Relaxed structures: CoCu3

Superlattices of CoCu3 and CoPd3 were built with (100) interfaces. Each has n planes of Cu and then n of Pd, and n was varied. Each stands free: its atoms and lattice relaxed, so the two kinds of layer share one in-plane lattice. The two pure crystals are given unstrained, in the same structure.

CoCu3 (I4/mmm), spin-polarized, relaxed in r2SCAN:
{"group": "I4/mmm", "cell": {"a": 3.61, "c": 7.076}, "sites": [["Co", "2a", 0, 0, 0], ["Cu", "2b", 0, 0, 0.5], ["Cu", "4d", 0, 0.5, 0.25]]}

CoCu3 (I4/mmm), spin-polarized, relaxed in HSE06:
{"group": "I4/mmm", "cell": {"a": 3.669, "c": 7.247}, "sites": [["Co", "2a", 0, 0, 0], ["Cu", "2b", 0, 0, 0.5], ["Cu", "4d", 0, 0.5, 0.25]]}

Co2Cu3Pd3 (Pmmm), 1 + 1 superlattice, spin-polarized, relaxed in PBEsol:
{"group": "Pmmm", "cell": {"a": 3.541, "b": 3.745, "c": 7.534}, "sites": [["Co", "1a", 0, 0, 0], ["Co", "1h", 0.5, 0.5, 0.5], ["Cu", "1f", 0.5, 0.5, 0], ["Cu", "2s", 0.5, 0, 0.2422], ["Pd", "1c", 0, 0, 0.5], ["Pd", "2r", 0, 0.5, 0.242]]}

Co2Cu3Pd3 (Pmmm), 1 + 1 superlattice, spin-polarized, relaxed in HSE06 (doubtful: it relaxed to a cell whose proportions differ from the given one's by over 8%):
{"group": "Pmmm", "cell": {"a": 3.356, "b": 4.016, "c": 8.001}, "sites": [["Co", "1a", 0, 0, 0], ["Co", "1h", 0.5, 0.5, 0.5], ["Cu", "1f", 0.5, 0.5, 0], ["Cu", "2s", 0.5, 0, 0.2409], ["Pd", "1c", 0, 0, 0.5], ["Pd", "2r", 0, 0.5, 0.2467]]}

Co2Cu3Pd3 (Pmmn), 2 + 2 superlattice, spin-polarized, relaxed in PBEsol:
{"group": "Pmmn", "origin": 2, "cell": {"a": 3.731, "b": 7.502, "c": 7.132}, "sites": [["Co", "2a", 0.25, 0.25, 0.3737], ["Co", "2a", 0.25, 0.25, 0.8786], ["Cu", "2b", 0.25, 0.75, 0.8907], ["Cu", "4e", 0.25, 0.006, 0.1137], ["Pd", "2b", 0.25, 0.75, 0.3608], ["Pd", "4e", 0.25, 0.5083, 0.6391]]}

Co2Cu3Pd3 (Pmmn), 2 + 2 superlattice, spin-polarized, relaxed in HSE06:
{"group": "Pmmn", "origin": 2, "cell": {"a": 3.889, "b": 7.695, "c": 7.195}, "sites": [["Co", "2a", 0.25, 0.25, 0.3851], ["Co", "2a", 0.25, 0.25, 0.877], ["Cu", "2b", 0.25, 0.75, 0.8967], ["Cu", "4e", 0.25, 0.0094, 0.1135], ["Pd", "2b", 0.25, 0.75, 0.3555], ["Pd", "4e", 0.25, 0.5129, 0.6423]]}

CoPd3 (I4/mmm), spin-polarized, relaxed in r2SCAN:
{"group": "I4/mmm", "cell": {"a": 3.823, "c": 7.771}, "sites": [["Co", "2a", 0, 0, 0], ["Pd", "2b", 0, 0, 0.5], ["Pd", "4d", 0, 0.5, 0.25]]}

CoPd3 (I4/mmm), spin-polarized, relaxed in HSE06:
{"group": "I4/mmm", "cell": {"a": 3.919, "c": 7.681}, "sites": [["Co", "2a", 0, 0, 0], ["Pd", "2b", 0, 0, 0.5], ["Pd", "4d", 0, 0.5, 0.25]]}
